Hexagonal Ru2Co3Al5 from first principles

Ru2Co3Al5 was modelled from Ru2Co3Cu5 (P-6m2; itself made from Co by substitution) by replacing Cu by Al.

How was it computed?
We optimised the atoms and lattice with plane-wave PBE in VASP, keeping the symmetry. For comparison we relaxed it with the machine-learned potential SevenNet-0.

Computing times, on virtual CPUs of a shared server
Method | k-points | One run
PBE (VASP) | 14×14×2 | 3.5 min on 6 CPUs
SevenNet-0 | n/a | under 1 s on 1 CPU
One run is the wall time to compute the 10-atom cell from scratch, at fixed geometry with those k-points, plus any analysis of its bands, orbitals and charges, which differs between methods.

The density of states is a broadened average over interpolated bands, and can be 20% or more from the value at the Fermi level itself. The spins were started parallel, and another order may lie lower.

Where are the atoms?
The crystal is hexagonal (P-6m2). Its primitive cell in POSCAR format:
Ru2Co3Al5
1.0
1.3591 0 2.354
-2.7182 0 0
0 -21.4692 0
Co Al Ru
3 5 2
Direct
0.3333 0.6667 0.814
0.3333 0.6667 0
0.3333 0.6667 0.186
0.6667 0.3333 0.2743
0.3333 0.6667 0.3861
0.6667 0.3333 0.5
0.3333 0.6667 0.6139
0.6667 0.3333 0.7257
0.6667 0.3333 0.907
0.6667 0.3333 0.093

What does the calculation predict?
Property | PBE | SevenNet-0
Formation energy (eV/atom) | 0.045 | −0.001
Spin moment per atom (μB) | 0.19 | n/a
Volume per atom (Å³) | 13.74 | 14.09
Bulk modulus (GPa) | n/a | 112
Density of states at E_F (states/eV per atom) | 0.84 | n/a

It has no band gap in PBE, and the states at the Fermi level are mainly Co d and Ru d.

What is known of its stability?
At 0 K, SevenNet-0 finds no imaginary vibration at the zone centre. In PBE it is unstable against its elements.